Monoclinic Al3In2N2Sb3 from first principles

Al3In2N2Sb3 was derived from In5As2Sb3 (Cm; itself made from InSb by substitution) by replacing 60% of the In by Al in an ordered pattern, then replacing As by N.

How was it computed?
r2SCAN: meta-GGA DFT (VASP), gave the structure
PBEsol: plane-wave DFT (VASP), relaxed for itself
PET-OMat-S: machine-learned potential, relaxed for itself

Computing times, on virtual CPUs of a shared AMD EPYC server
Method | k-points | One run
r2SCAN (VASP) | 8×8×8 | 4.1 min on 8 CPUs
PBEsol (VASP) | 8×8×8 | 3.7 min on 4 CPUs
r2SCAN+D3(BJ) (VASP) | 8×8×8 | 5.9 min on 6 CPUs
HSE06 (VASP) | 4×4×4 | 22 min on 16 CPUs
PET-OMat-S | n/a | under 1 s on 1 CPU
One run is the wall time to compute the 10-atom cell from scratch, at fixed geometry with those k-points, plus any analysis of its bands, orbitals and charges, which differs between methods.

The density of states is a broadened average over interpolated bands, and can be 20% or more from the value at the Fermi level itself.

Where are the atoms?
data_Al3In2N2Sb3
_symmetry_space_group_name_H-M 'Cm'
_symmetry_Int_Tables_number 8
_cell_length_a 13.233
_cell_length_b 4.048
_cell_length_c 9.707
_cell_angle_alpha 90
_cell_angle_beta 119.84
_cell_angle_gamma 90
loop_
_atom_site_label
_atom_site_fract_x
_atom_site_fract_y
_atom_site_fract_z
N1 0.407 0 0.3457
N2 0.8204 0 0.9843
Al1 0.9609 0 0.9848
In1 0.2358 0 0.8619
Al2 0.3981 0 0.5325
Al3 0.5635 0 0.3969
In2 0.8276 0 0.2138
Sb1 0.2018 0 0.5504
Sb2 0.593 0 0.1465
Sb3 0.9919 0 0.7332

What is known of its stability?
At 0 K, PET-OMat-S finds no imaginary vibration in a supercell of 40 atoms.

What does the calculation predict?
Property | r2SCAN | PBEsol | PET-OMat-S
Formation energy (eV/atom) | −0.259 | −0.149 | −0.149
Volume per atom (Å³) | 22.55 | 22.27 | 23.05
Bulk modulus (GPa) | n/a | n/a | 63
Density of states at E_F (states/eV per atom) | 0.09 | 0.12 | n/a

It has no band gap in r2SCAN.